Crystal record: Ca2Mn3Ni9As7 (P-6)

The starting structure is that of Ce2Cu9Mn3As7 (P-6), with Cu replaced by Ni, and Ce replaced by Ca.

Method
VASP relaxed the atoms and the lattice in PBE, with PBE PAW potentials (Ca_pv, Mn_pv, Ni_pv, As), a 520 eV cutoff, Gaussian smearing of 0.1 eV and 3×3×7 k-points along the computed cell's own vectors. The spins are collinear and spin–orbit coupling is left out, so no moment has an orbital part. An atom's moment is the part within a sphere round it, so the atoms' moments needn't add up to the cell's. In a test, such moments on V to Ni lay typically 0.2 to 0.4 μB from measured ordered moments. In a test, a search of spin orders like the one below ended with antiparallel spins for three in four known antiferromagnets, and with parallel ones for seven in eight ferromagnets.

Computing times, on virtual CPUs of a shared server
Method | k-points | Work | Runs | Total CPU time
PBE (VASP) | 3×3×7 | 1 cell of 21 atoms, relaxed | 3 | 2 h
A total includes any relaxation, mostly from another method's geometry, and further runs for band edges, spin states, other properties or references, whose cells and meshes can differ.

The PBE formation energy is against the pure elements, each relaxed by the same method, and has no fitted corrections. In a test on known compounds, such values lay typically 0.05 eV per atom from measured enthalpies, and over 0.18 in one case of ten. It doesn't show whether the crystal is stable against other compounds.

Structure
The crystal is hexagonal, P-6 (No. 174), with a = 9.492 Å, c = 3.836 Å. These and the sites are of the conventional cell, and the computed one has 21 atoms.

Element | Site | Position | Spin moment in PBE (μB)
Ca | 1a | 0, 0, 0 | 0.00
Ca | 1f | 2/3, 1/3, 1/2 | −0.01
Mn | 3k | 0.1156, 0.5490, 1/2 | 3.17
Ni | 3j | 0.3925, 0.0964, 0 | 0.04
Ni | 3j | 0.2075, 0.3870, 0 | 0.03
Ni | 3k | 0.2828, 0.2391, 1/2 | 0.01
As | 3j | 0.6313, 0.0779, 0 | −0.03
As | 3k | 0.0364, 0.2576, 1/2 | −0.04
As | 1c | 1/3, 2/3, 0 | −0.09

Results
Net spin moment of the 21-atom cell: PBE gives 9.48 μB
Formation energy: PBE gives −0.493 eV/atom
Volume: PBE gives 14.25 Å³ per atom

In PBE the state given has parallel spins, and no gap or one of under 0.1 eV. Its spins started with sizes of 4 μB on Mn and 1.5 μB on Ni. The crystal was first relaxed from a start with parallel spins, and one other pattern of signs was then tried at that geometry. The first state is the one given. The other had antiparallel spins that don't cancel, with a net moment of 2.95 μB for this cell, and lay 19 meV per atom of Mn above it. An order that wasn't tried may lie lower. The relaxation kept the symmetry of the atoms and their starting spins. Any distortions of under 0.02 Å were then averaged out.